Relaxed structures: V

Hydrostatic pressure was applied to V. The atoms and the lattice relaxed at each pressure.

V (Im-3m), at 4 GPa, relaxed in PBEsol (our DFT code):
{"group": "Im-3m", "cell": {"a": 2.94}, "sites": [["V", "2a", 0, 0, 0]]}

V (Im-3m), at 4 GPa, relaxed in LDA (VASP):
{"group": "Im-3m", "cell": {"a": 2.913}, "sites": [["V", "2a", 0, 0, 0]]}

V (Im-3m), at 4 GPa, relaxed in r2SCAN (our DFT code):
{"group": "Im-3m", "cell": {"a": 2.964}, "sites": [["V", "2a", 0, 0, 0]]}

V (Im-3m), at 8 GPa, relaxed in PBEsol (our DFT code):
{"group": "Im-3m", "cell": {"a": 2.922}, "sites": [["V", "2a", 0, 0, 0]]}

V (Im-3m), at 8 GPa, relaxed in LDA (VASP):
{"group": "Im-3m", "cell": {"a": 2.897}, "sites": [["V", "2a", 0, 0, 0]]}

V (Im-3m), at 8 GPa, relaxed in r2SCAN (our DFT code):
{"group": "Im-3m", "cell": {"a": 2.945}, "sites": [["V", "2a", 0, 0, 0]]}

V (Im-3m), at 12 GPa, relaxed in r2SCAN (our DFT code):
{"group": "Im-3m", "cell": {"a": 2.928}, "sites": [["V", "2a", 0, 0, 0]]}

V (Im-3m), at 16 GPa, relaxed in PBEsol (our DFT code):
{"group": "Im-3m", "cell": {"a": 2.889}, "sites": [["V", "2a", 0, 0, 0]]}

V (Im-3m), at 16 GPa, relaxed in LDA (VASP):
{"group": "Im-3m", "cell": {"a": 2.866}, "sites": [["V", "2a", 0, 0, 0]]}

V (Im-3m), at 16 GPa, relaxed in r2SCAN (our DFT code):
{"group": "Im-3m", "cell": {"a": 2.912}, "sites": [["V", "2a", 0, 0, 0]]}
